La3RhPt2In3 (P-62m)

The starting structure is a calculated one from the Open Quantum Materials Database.

Structure relaxed by r2SCAN in our DFT code. Also run on that structure: the hybrid HSE06 (our DFT code). Relaxed separately: PBEsol (our DFT code) and the machine-learned potential MACE-MPA-0.

Computing times, on virtual CPUs of a shared AMD EPYC server
Method | k-points | One run
r2SCAN (our DFT code) | 5×5×8 | 61 s on 1 CPU
r2SCAN (VASP) | 5×5×8 | not given
PBEsol (our DFT code) | 5×5×8 | 51 s on 1 CPU
r2SCAN+SOC (our DFT code) | 5×5×8 | 72 s on 2 CPUs
HSE06 (our DFT code) | 5×5×8 | 55 s on 8 CPUs
MACE-MPA-0 | n/a | under 1 s on 1 CPU
One run is the wall time to compute the 9-atom cell from scratch, at fixed geometry with those k-points, plus any analysis of its bands, orbitals and charges, which differs between methods.

HSE06 tends to make a metal's bands too wide and its moments too large, so a GGA is often nearer to measurement. The density of states is a broadened average over interpolated bands, and can be 20% or more from the value at the Fermi level itself.

Formation energy (eV/atom): r2SCAN gives −1.022, PBEsol gives −0.899, MACE-MPA-0 gives −0.935
Volume per atom (Å³): r2SCAN gives 23.82, PBEsol gives 23.01, MACE-MPA-0 gives 24.07
Bulk modulus (GPa): PBEsol gives 97, MACE-MPA-0 gives 82
Density of states at E_F (states/eV per atom): r2SCAN gives 0.73, HSE06 gives 0.61, PBEsol gives 0.75
Highest phonon at Γ (cm⁻¹): PBEsol gives 175, MACE-MPA-0 gives 171

It has no band gap in r2SCAN. It has none in HSE06 either.

At 0 K, PBEsol finds no imaginary vibration at the zone centre.

The crystal is hexagonal, P-62m (No. 189), with a = 7.783 Å, c = 4.087 Å. Its sites are Rh 1a (0, 0, 0); In 3g (0, 0.2420, 1/2); La 3f (0, 0.5862, 0); Pt 2d (1/3, 2/3, 1/2).